Relaxed structures: CoPtNi

The amount of Pd in CoPtNi was varied, by putting it in place of one Ni atom in cells of 27 and 12 atoms. In each cell the atoms and the lattice relaxed.

CoPtNi (P3m1), spin-polarized, relaxed in r2SCAN (VASP):
{"group": "P3m1", "cell": {"a": 2.635, "c": 6.275}, "sites": [["Co", "1a", 0, 0, 0.9863], ["Ni", "1c", "2/3", "1/3", 0.6816], ["Pt", "1b", "1/3", "2/3", 0.3321]]}

Pd substituting for Ni in CoPtNi (P3m1), 11.1% Pd, spin-polarized, relaxed in PBEsol (VASP):
{"group": "R3m", "cell": {"a": 7.874, "c": 18.767}, "sites": [["Co", "9b", 0.2151, 0.4302, 0.1081], ["Co", "9b", 0.2204, 0.1102, 0.7726], ["Co", "9b", 0.2218, 0.1109, 0.1064], ["Ni", "3a", 0, 0, 0.005], ["Ni", "3a", 0, 0, 0.6711], ["Ni", "18c", 0.0002, 0.338, 0.3384], ["Pd", "3a", 0, 0, 0.341], ["Pt", "9b", 0.1104, 0.5552, 0.8877], ["Pt", "9b", 0.111, 0.222, 0.8884], ["Pt", "9b", 0.1111, 0.2222, 0.5543]]}

Pd substituting for Ni in CoPtNi (P3m1), 25% Pd, spin-polarized, relaxed in PBEsol (VASP):
{"group": "P3m1", "cell": {"a": 5.272, "c": 6.286}, "sites": [["Co", "1c", "2/3", "1/3", 0.9835], ["Co", "3d", 0.1769, 0.3538, 0.9912], ["Ni", "3d", 0.5008, 0.0016, 0.6816], ["Pd", "1a", 0, 0, 0.6867], ["Pt", "1b", "1/3", "2/3", 0.338], ["Pt", "3d", 0.3345, 0.1673, 0.3245]]}

Pd substituting for Ni in CoPtNi (P3m1), 25% Pd, spin-polarized, relaxed in r2SCAN (VASP):
{"group": "P3m1", "cell": {"a": 5.306, "c": 6.385}, "sites": [["Co", "1c", "2/3", "1/3", 0.9845], ["Co", "3d", 0.1773, 0.3546, 0.9915], ["Ni", "3d", 0.5011, 0.0022, 0.6806], ["Pd", "1a", 0, 0, 0.6867], ["Pt", "1b", "1/3", "2/3", 0.3389], ["Pt", "3d", 0.3341, 0.167, 0.3245]]}
